Relaxed structures: MnSnO3

Biaxial strain was applied to MnSnO3 in the (0001) plane. Positive strain is tensile. The atoms and the rest of the lattice relaxed, so that the only stress is the imposed one.

MnSnO3 (R3c), -1.5% biaxial strain in the (0001) plane, spin-polarized, relaxed in PBEsol (VASP):
{"group": "R3c", "cell": {"a": 5.287, "c": 14.333}, "sites": [["Mn", "6a", 0, 0, 0.1387], ["O", "18b", 0.0398, 0.3599, 0.4197], ["Sn", "6a", 0, 0, 0.352]]}

MnSnO3 (R3c), -3% biaxial strain in the (0001) plane, spin-polarized, relaxed in PBEsol (VASP):
{"group": "R3c", "cell": {"a": 5.207, "c": 14.591}, "sites": [["Mn", "6a", 0, 0, 0.141], ["O", "18b", 0.0381, 0.3598, 0.4193], ["Sn", "6a", 0, 0, 0.3509]]}

MnSnO3 (R3c), -4.5% biaxial strain in the (0001) plane, spin-polarized, relaxed in PBEsol (VASP):
{"group": "R3c", "cell": {"a": 5.126, "c": 14.859}, "sites": [["Mn", "6a", 0, 0, 0.1435], ["O", "18b", 0.0357, 0.3595, 0.4189], ["Sn", "6a", 0, 0, 0.3498]]}

MnSnO3 (R3c), -4.5% biaxial strain in the (0001) plane, other dimensions held, spin-polarized, relaxed in PBEsol (VASP):
{"group": "R3c", "cell": {"a": 5.126, "c": 14.089}, "sites": [["Mn", "6a", 0, 0, 0.14], ["O", "18b", 0.0381, 0.3619, 0.4192], ["Sn", "6a", 0, 0, 0.3524]]}
